Tetragonal In2Al3As4P from first principles

This crystal was built from In2Al3As4Sb (I-4m2; itself made from AlAs by substitution) by replacing Sb by P.

Method
VASP relaxed the cell in HSE06, with PBE PAW potentials (Al, P, As, In_d), a 450 eV cutoff, Gaussian smearing of 0.02 eV, 25% exact exchange screened at 0.2 1/Å, and energies, forces and stresses corrected to twice the k-points along each axis by r2SCAN's change. A copy was also relaxed with r2SCAN (VASP).

Computing times, on virtual CPUs of a shared Intel Xeon server
Method | k-points | One run
HSE06 (VASP) | 4×4×4 | 6.9 min on 16 CPUs
r2SCAN (VASP) | 6×6×6 | 4.1 min on 1 CPU
SCAN (VASP) | 6×6×6 | 14 min on 1 CPU
mTASK (VASP) | 6×6×6 | 24 min on 1 CPU
B1WC (VASP) | 3×3×3 | 2.2 min on 4 CPUs
One run is the wall time to compute the 10-atom cell from scratch, at fixed geometry with those k-points, plus any analysis of its bands, orbitals and charges, which differs between methods. Semilocal runs correct the energies, forces and stresses of HSE06 (VASP) for a coarse k-mesh, and a single run's time leaves them out.

The formation energy's elemental references include orthorhombic P. The HSE06 k-mesh is coarse, which can put its gap about 0.05 eV off.

Structure
data_In2Al3As4P
_symmetry_space_group_name_H-M 'I-4m2'
_symmetry_Int_Tables_number 119
_cell_length_a 4.097
_cell_length_b 4.097
_cell_length_c 29.038
_cell_angle_alpha 90
_cell_angle_beta 90
_cell_angle_gamma 90
loop_
_atom_site_label
_atom_site_fract_x
_atom_site_fract_y
_atom_site_fract_z
Al1 0 0 0.2055
Al2 0 0 0
As1 0.5 0 0.1585
As2 0 0.5 0.0472
In1 0 0 0.3971
P1 0 0.5 0.25

Properties
Band gap (eV): HSE06 gives 1.78, r2SCAN gives 1.46
Formation energy (eV/atom): HSE06 gives −0.524, r2SCAN gives −0.533
Volume per atom (Å³): HSE06 gives 24.37, r2SCAN gives 24.40

In HSE06 the gap is direct; the valence edge is mainly As p; the conduction edge is mainly As s and In s. PBEsol in the program VASP disagrees on the formation energy, giving −0.343 eV/atom. mTASK in the program VASP disagrees on the band gap, giving 2.28 eV. The tight-binding model GFN1-xTB has no result, as it failed a test of convergence.

Stability
At 0 K, the machine-learned potential PET-MAD-S 1.6 finds no imaginary vibration in a supercell of 40 atoms.